Magnetic moments of GdTlVO4 (Pnma)

The starting structure is that of CaAgVO4 (Pnma), with Ca replaced by Gd, and Ag replaced by Tl.

VASP relaxed the atoms and the lattice in PBE+U, with PBE PAW potentials (O, V_pv, Gd, Tl_d), a 520 eV cutoff, Gaussian smearing of 0.05 eV, U = 3.25 eV on V d, U = 6 eV on Gd f and 3×4×2 k-points along the computed cell's own vectors. The spins are collinear and spin–orbit coupling is left out, so no moment has an orbital part. An atom's moment is the part within a sphere round it, so the atoms' moments needn't add up to the cell's. In a test, such moments on V to Ni lay typically 0.2 to 0.4 μB from measured ordered moments. In a test, a search of spin orders like the one below ended with antiparallel spins for three in four known antiferromagnets, and with parallel ones for seven in eight ferromagnets.

Computing times, on virtual CPUs of a shared server
Method | k-points | Work | Runs | Total CPU time
PBE+U (VASP) | 3×4×2 | 1 cell of 28 atoms, relaxed | 7 | 42 h
A total includes any relaxation, mostly from another method's geometry, and further runs for band edges, spin states, other properties or references, whose cells and meshes can differ.

A machine-learned potential finds that the relaxed structure, once disturbed, distorts and gains about 17 meV per atom or more. The atoms moved far, or the cell changed much in shape, as it relaxed. So its bonds may not be those of the starting structure. The PBE+U formation energy is against the pure elements, each relaxed by the same method but with no U on V. It includes the fitted corrections of Wang et al. (2021) that the Materials Project uses: −0.687 eV for each O and −1.700 eV for each V. In a test on known compounds, such values lay typically 0.05 eV per atom from measured enthalpies, and over 0.18 in one case of ten. It doesn't show whether the crystal is stable against other compounds.

The crystal is orthorhombic, Pnma (No. 62), with a = 7.072 Å, b = 6.133 Å, c = 9.861 Å. These and the sites are of the conventional cell, and the computed one has 28 atoms.

Element | Site | Position | Spin moment in PBE+U (μB)
O | 4c | 0.4888, 1/4, 0.0301 | 0.00
O | 8d | 0.2297, 0.0106, 0.8291 | −0.04
O | 4c | 0.1840, 3/4, 0.0956 | −0.01
V | 4c | 0.2353, 1/4, 0.4153 | 0.98
Gd | 4c | 0.0107, 1/4, 0.7067 | 6.85
Tl | 4c | 0.1647, 1/4, 0.0815 | 0.00

Property | Method and value
Net spin moment of the 28-atom cell | PBE+U gives 32.00 μB
Formation energy | PBE+U gives −2.585 eV/atom
Volume | PBE+U gives 15.28 Å³ per atom

In PBE+U the state given has parallel spins, and a gap at the computed k-points. Its spins started with sizes of 3 μB on V and 7 μB on Gd. The crystal was first relaxed from a start with parallel spins, and two other patterns of signs were then tried at that geometry. The first state is the one given. The nearest other had antiparallel spins that don't cancel, with a net moment of 24.00 μB for this cell, and lay 3 meV per atom of Gd or V above it. So small a difference leaves the true order open. The relaxation kept the symmetry of the atoms and their starting spins. Any distortions of under 0.02 Å were then averaged out.